Relaxed structures: Gd2O3

In Gd2O3, one Gd atom in 16 (site 2 of 2) was replaced by Mo or Cd. All runs used one cell of 40 atoms, in which the atoms and the lattice relaxed.

Mo substituting for Gd (site 2 of 2) in Gd2O3 (Ia-3), 1 in 16, spin-polarized, relaxed in PBEsol:
{"group": "C2", "cell": {"a": 15.024, "b": 10.621, "c": 10.683, "beta": 134.67}, "sites": [["Gd", "2a", 0, 0.2199, 0], ["Gd", "2a", 0, 0.7182, 0], ["Gd", "2b", 0, 0.7809, 0.5], ["Gd", "4c", 0.0014, 0.497, 0.7496], ["Gd", "4c", 0.0037, 0.0049, 0.7501], ["Gd", "4c", 0.2172, 0.2517, 0.4685], ["Gd", "4c", 0.2193, 0.7487, 0.9696], ["Gd", "4c", 0.2466, 0.0049, 0.7152], ["Gd", "4c", 0.2487, 0.4967, 0.7785], ["Mo", "2b", 0, 0.2867, 0.5], ["O", "4c", 0.0934, 0.14, 0.4888], ["O", "4c", 0.0998, 0.8712, 0.9891], ["O", "4c", 0.1002, 0.6273, 0.7088], ["O", "4c", 0.1019, 0.3714, 0.2112], ["O", "4c", 0.1251, 0.3467, 0.7719], ["O", "4c", 0.1285, 0.8642, 0.4773], ["O", "4c", 0.1295, 0.6417, 0.2812], ["O", "4c", 0.1303, 0.1396, 0.9838], ["O", "4c", 0.131, 0.3973, 0.5169], ["O", "4c", 0.1399, 0.5969, 0.0182], ["O", "4c", 0.1418, 0.8989, 0.7618], ["O", "4c", 0.1426, 0.0981, 0.2665]]}

Mo substituting for Gd (site 2 of 2) in Gd2O3 (Ia-3), 1 in 16, spin-polarized, relaxed in r2SCAN:
{"group": "C2", "cell": {"a": 15.143, "b": 10.703, "c": 10.764, "beta": 134.67}, "sites": [["Gd", "2a", 0, 0.2197, 0], ["Gd", "2a", 0, 0.7182, 0], ["Gd", "2b", 0, 0.7808, 0.5], ["Gd", "4c", 0.0015, 0.4971, 0.7497], ["Gd", "4c", 0.0033, 0.0046, 0.75], ["Gd", "4c", 0.2172, 0.2518, 0.4687], ["Gd", "4c", 0.2192, 0.7487, 0.9694], ["Gd", "4c", 0.247, 0.0045, 0.7155], ["Gd", "4c", 0.2487, 0.4967, 0.7786], ["Mo", "2b", 0, 0.2863, 0.5], ["O", "4c", 0.094, 0.1396, 0.4895], ["O", "4c", 0.0993, 0.8712, 0.9889], ["O", "4c", 0.0999, 0.6273, 0.7083], ["O", "4c", 0.1013, 0.3711, 0.2104], ["O", "4c", 0.1258, 0.347, 0.7731], ["O", "4c", 0.1286, 0.8637, 0.4772], ["O", "4c", 0.1295, 0.6418, 0.2814], ["O", "4c", 0.1303, 0.1399, 0.9832], ["O", "4c", 0.1312, 0.3984, 0.5168], ["O", "4c", 0.1403, 0.5967, 0.0188], ["O", "4c", 0.1418, 0.8996, 0.7618], ["O", "4c", 0.1429, 0.0978, 0.2669]]}

Mo substituting for Gd (site 2 of 2) in Gd2O3 (Ia-3), 1 in 16, spin-polarized, relaxed in HSE06:
{"group": "C2", "cell": {"a": 15.142, "b": 10.705, "c": 10.76, "beta": 134.65}, "sites": [["Gd", "2a", 0, 0.2194, 0], ["Gd", "2a", 0, 0.7179, 0], ["Gd", "2b", 0, 0.7811, 0.5], ["Gd", "4c", 0.0015, 0.4971, 0.7495], ["Gd", "4c", 0.0033, 0.0046, 0.7499], ["Gd", "4c", 0.2166, 0.2517, 0.4685], ["Gd", "4c", 0.219, 0.7487, 0.9693], ["Gd", "4c", 0.2471, 0.0043, 0.7154], ["Gd", "4c", 0.2487, 0.4968, 0.7788], ["Mo", "2b", 0, 0.2869, 0.5], ["O", "4c", 0.0943, 0.1399, 0.4901], ["O", "4c", 0.0994, 0.871, 0.9889], ["O", "4c", 0.1001, 0.6275, 0.7086], ["O", "4c", 0.1011, 0.3709, 0.2107], ["O", "4c", 0.1261, 0.3472, 0.7733], ["O", "4c", 0.1288, 0.8639, 0.4774], ["O", "4c", 0.1297, 0.6416, 0.2816], ["O", "4c", 0.1303, 0.1397, 0.9832], ["O", "4c", 0.1305, 0.3984, 0.5167], ["O", "4c", 0.1402, 0.5967, 0.0187], ["O", "4c", 0.1416, 0.8996, 0.7615], ["O", "4c", 0.1428, 0.0978, 0.2668]]}

Cd substituting for Gd (site 2 of 2) in Gd2O3 (Ia-3), 1 in 16, spin-polarized, relaxed in PBEsol:
{"group": "C2", "cell": {"a": 15.115, "b": 10.698, "c": 10.698, "beta": 134.87}, "sites": [["Cd", "2b", 0, 0.2791, 0.5], ["Gd", "2a", 0, 0.218, 0], ["Gd", "2a", 0, 0.7176, 0], ["Gd", "2b", 0, 0.7814, 0.5], ["Gd", "4c", 0.0003, 0.0015, 0.7492], ["Gd", "4c", 0.0006, 0.4981, 0.2533], ["Gd", "4c", 0.2174, 0.2502, 0.4686], ["Gd", "4c", 0.219, 0.7498, 0.9693], ["Gd", "4c", 0.2485, 0.4976, 0.78], ["Gd", "4c", 0.2493, 0.0011, 0.7179], ["O", "4c", 0.0984, 0.8701, 0.9884], ["O", "4c", 0.0993, 0.6294, 0.7081], ["O", "4c", 0.0996, 0.3706, 0.2087], ["O", "4c", 0.1004, 0.1281, 0.4894], ["O", "4c", 0.1292, 0.8598, 0.4788], ["O", "4c", 0.1293, 0.6408, 0.2798], ["O", "4c", 0.13, 0.1393, 0.9801], ["O", "4c", 0.1328, 0.362, 0.7885], ["O", "4c", 0.1388, 0.0997, 0.2589], ["O", "4c", 0.1398, 0.5989, 0.019], ["O", "4c", 0.1402, 0.9, 0.7606], ["O", "4c", 0.1465, 0.405, 0.5213]]}

Cd substituting for Gd (site 2 of 2) in Gd2O3 (Ia-3), 1 in 16, spin-polarized, relaxed in r2SCAN:
{"group": "C2", "cell": {"a": 15.225, "b": 10.78, "c": 10.782, "beta": 134.85}, "sites": [["Cd", "2b", 0, 0.2789, 0.5], ["Gd", "2a", 0, 0.2182, 0], ["Gd", "2a", 0, 0.7178, 0], ["Gd", "2b", 0, 0.7815, 0.5], ["Gd", "4c", 0, 0.4981, 0.2527], ["Gd", "4c", 0.0007, 0.0015, 0.7497], ["Gd", "4c", 0.2176, 0.2501, 0.4688], ["Gd", "4c", 0.2192, 0.7499, 0.9694], ["Gd", "4c", 0.2484, 0.4976, 0.78], ["Gd", "4c", 0.2495, 0.0011, 0.7183], ["O", "4c", 0.098, 0.8703, 0.988], ["O", "4c", 0.0991, 0.6295, 0.7075], ["O", "4c", 0.0995, 0.1287, 0.4891], ["O", "4c", 0.0996, 0.3705, 0.2083], ["O", "4c", 0.1292, 0.8601, 0.4784], ["O", "4c", 0.1294, 0.6411, 0.2802], ["O", "4c", 0.1299, 0.1397, 0.98], ["O", "4c", 0.1328, 0.3617, 0.7884], ["O", "4c", 0.1398, 0.0991, 0.2603], ["O", "4c", 0.1402, 0.5987, 0.0195], ["O", "4c", 0.1407, 0.9004, 0.7609], ["O", "4c", 0.1448, 0.4036, 0.5211]]}

Cd substituting for Gd (site 2 of 2) in Gd2O3 (Ia-3), 1 in 16, spin-polarized, relaxed in HSE06:
{"group": "C2", "cell": {"a": 15.181, "b": 10.778, "c": 10.793, "beta": 134.62}, "sites": [["Cd", "2b", 0, 0.2794, 0.5], ["Gd", "2a", 0, 0.2184, 0], ["Gd", "2a", 0, 0.7171, 0], ["Gd", "2b", 0, 0.7824, 0.5], ["Gd", "4c", 0.0018, 0.4985, 0.7496], ["Gd", "4c", 0.0025, 0.0001, 0.7534], ["Gd", "4c", 0.2181, 0.2505, 0.4679], ["Gd", "4c", 0.2188, 0.7501, 0.968], ["Gd", "4c", 0.2483, 0.4973, 0.7816], ["Gd", "4c", 0.2492, 0.5011, 0.2791], ["O", "4c", 0.0955, 0.132, 0.4881], ["O", "4c", 0.0972, 0.8705, 0.9867], ["O", "4c", 0.0989, 0.6297, 0.7068], ["O", "4c", 0.1005, 0.3703, 0.2089], ["O", "4c", 0.1299, 0.1387, 0.9813], ["O", "4c", 0.1299, 0.8635, 0.4788], ["O", "4c", 0.1311, 0.6414, 0.2816], ["O", "4c", 0.1347, 0.3628, 0.7933], ["O", "4c", 0.1391, 0.3981, 0.5201], ["O", "4c", 0.1397, 0.5983, 0.0186], ["O", "4c", 0.1403, 0.9003, 0.7601], ["O", "4c", 0.1419, 0.0983, 0.2646]]}
